Crystal record: Ti2CoRuPt2Cu2 (Pmmm)

This crystal was modelled from TiCoPtAl (Pmmm; itself made from TiAl3 by substitution) by replacing Al by Cu, then making a 1 + 1 superlattice of Co and Ru (001) planes ({100} on the underlying tetragonal axes).

Method
Structure relaxed by PBEsol in the program Quantum ESPRESSO. Also run on that structure: MS2 (GPAW). Relaxed separately: the machine-learned potential SevenNet-l3i5.

Computing times, on virtual CPUs of a shared server
Method | k-points | One run
PBEsol (Quantum ESPRESSO) | 10×10×5 | 6.9 min on 16 CPUs
MS2 (GPAW) | 10×10×5 | not given
SevenNet-l3i5 | n/a | under 1 s on 1 CPU
One run is the wall time to compute the 8-atom cell from scratch, at fixed geometry with those k-points, plus any analysis of its bands, orbitals and charges, which differs between methods.

The density of states is a broadened average over interpolated bands, and can be 20% or more from the value at the Fermi level itself. The orbitals' densities at the program's own Fermi level add up to more than the PBEsol density of states. Two such values in three are over 10% too low, and some by half. The spins were started parallel, and another order may lie lower.

Structure
The crystal is orthorhombic (Pmmm). Its primitive cell in POSCAR format:
Ti2CoRuPt2Cu2
1.0
3.5459 0 0
0 3.7463 0
0 0 7.8902
Cu Ti Ru Co Pt
2 2 1 1 2
Direct
0 0.5 0.2569
0 0.5 0.7431
0 0 0
0 0 0.5
0.5 0.5 0
0.5 0.5 0.5
0.5 0 0.2591
0.5 0 0.7409

Properties
Property | Method and value
Formation energy (eV/atom) | PBEsol gives −0.504, SevenNet-l3i5 gives −0.468
Spin moment per atom (μB) | PBEsol gives 0.01, MS2 gives 0.09
Volume per atom (Å³) | PBEsol gives 13.10, SevenNet-l3i5 gives 13.81
Bulk modulus (GPa) | SevenNet-l3i5 gives 196
Density of states within 0.4 eV of E_F (states/eV per atom) | PBEsol gives 0.49, MS2 gives 0.39

It has no band gap in PBEsol.

Stability
At 0 K, SevenNet-l3i5 finds a vibration that is very soft or unstable.